Crystal record: EuRu2GaAs (I4mm)

The starting structure is that of EuRu2Ge2 (I4/mmm), with Ge replaced by equal parts of Ga and As in one ordered arrangement.

How was it computed?
We optimised the atoms and lattice with plane-wave PBE in VASP, keeping the symmetry. For comparison we relaxed it with the machine-learned potential MACE-MPA-0.

Computing times, on virtual CPUs of a shared server
Method | k-points | One run
PBE (VASP) | 9×9×9 | 2.5 min on 4 CPUs
MACE-MPA-0 | n/a | under 1 s on 1 CPU
One run is the wall time to compute the 5-atom cell from scratch, at fixed geometry with those k-points, plus any analysis of its bands, orbitals and charges, which differs between methods.

The density of states is a broadened average over interpolated bands, and can be 20% or more from the value at the Fermi level itself. The orbitals' densities at the program's own Fermi level add up to more than the PBE density of states. Two such values in three are over 10% too low, and some by half. PBE: Without U the 4f levels lie too near the Fermi level. Bulk EuRu2GaAs was computed with parallel spins. At its relaxed geometry under PBE, one antiparallel start ends about 15 meV per magnetic atom higher, and no other order was tried.

Where are the atoms?
The crystal is tetragonal (I4mm). Its primitive cell in fractional coordinates:
a, b, c = 4.302, 4.302, 5.923 Å; α, β, γ = 111.29°, 68.71°, 90°
Ga 0.3691 0.6309 0.2618
As 0.6376 0.3624 0.7248
Ru 0.247 0.253 0.506
Ru 0.747 0.753 0.506
Eu 0.9992 0.0008 0.0015

What does the calculation predict?
Formation energy (eV/atom): PBE gives −0.554, MACE-MPA-0 gives −0.561
Spin moment per atom (μB): PBE gives 1.37
Volume per atom (Å³): PBE gives 18.81, MACE-MPA-0 gives 19.04
Bulk modulus (GPa): MACE-MPA-0 gives 94
Density of states at E_F (states/eV per atom): PBE gives 1.19

It has no band gap in PBE, and the states at the Fermi level are mainly Eu f and Ru d.

What is known of its stability?
At 0 K, MACE-MPA-0 finds no imaginary vibration in a supercell of 40 atoms.